Tetragonal CaFe2C2 from first principles

The starting structure is a calculated one from the Open Quantum Materials Database.

Structure relaxed by r2SCAN in the program VASP. Also run on that structure: the hybrid HSE06 (VASP). Relaxed separately: PBEsol (GPAW) and the machine-learned potential PET-OMat-S.

Computing times, on virtual CPUs of a shared Intel Xeon server
Method | k-points | One run
r2SCAN (VASP) | 10×10×10 | not given
r2SCAN (GPAW) | 10×10×10 | 98 s on 8 CPUs
PBEsol (GPAW) | 10×10×10 | 89 s on 2 CPUs
MS2 (VASP) | 10×10×10 | not given
r2SCAN-L (VASP) | 10×10×10 | not given
HSE06 (VASP) | 10×10×10 | not given
PET-OMat-S | n/a | under 1 s on 1 CPU
PBEsol+DMFT (w2dynamics) | 16×16×16 | not given
One run is the wall time to compute the 5-atom cell from scratch, at fixed geometry with those k-points, plus any analysis of its bands, orbitals and charges, which differs between methods. HSE06 (VASP) takes its exact exchange from every second k-point along each axis. DMFT's k-points and times are for primitive cells, which can have fewer atoms, and one run covers its bands and all the iterations of its loop.

The properties listed below are for a state with no moment on Fe. The formation energy's elemental references include diamond-cubic C. HSE06 tends to make a metal's bands too wide and its moments too large, so a GGA is often nearer to measurement. The density of states is a broadened average over interpolated bands, and can be 20% or more from the value at the Fermi level itself. The k-mesh alone can make changes of about 3% in the density of states, so its trend here is hardly resolved.

data_CaFe2C2
_symmetry_space_group_name_H-M 'I4/mmm'
_symmetry_Int_Tables_number 139
_cell_length_a 3.464
_cell_length_b 3.464
_cell_length_c 9.803
_cell_angle_alpha 90
_cell_angle_beta 90
_cell_angle_gamma 90
loop_
_atom_site_label
_atom_site_fract_x
_atom_site_fract_y
_atom_site_fract_z
C1 0 0 0.3292
Ca1 0 0 0
Fe1 0 0.5 0.25

At 0 K, PET-OMat-S finds no imaginary vibration in a supercell of 40 atoms.

Formation energy (eV/atom): r2SCAN gives −0.004, PBEsol gives −0.154, PET-OMat-S gives −0.148
Volume per atom (Å³): r2SCAN gives 11.76, PBEsol gives 11.60, PET-OMat-S gives 11.84
Bulk modulus (GPa): PET-OMat-S gives 113
Density of states at E_F (states/eV per atom): r2SCAN gives 0.50, HSE06 gives 0.25, PBEsol gives 0.55

It has no band gap in r2SCAN, and the states at the Fermi level are mainly Fe d. It has none in HSE06 either. Dynamical mean-field theory (PBEsol+DMFT in w2dynamics; U = 6.6 eV and J = 0.82 eV on Fe d) describes the paramagnet at 600 K. Such results depend on U and J. The paramagnet is a Fermi liquid. It has a mass enhancement of 1.3 and no large unscreened d moment.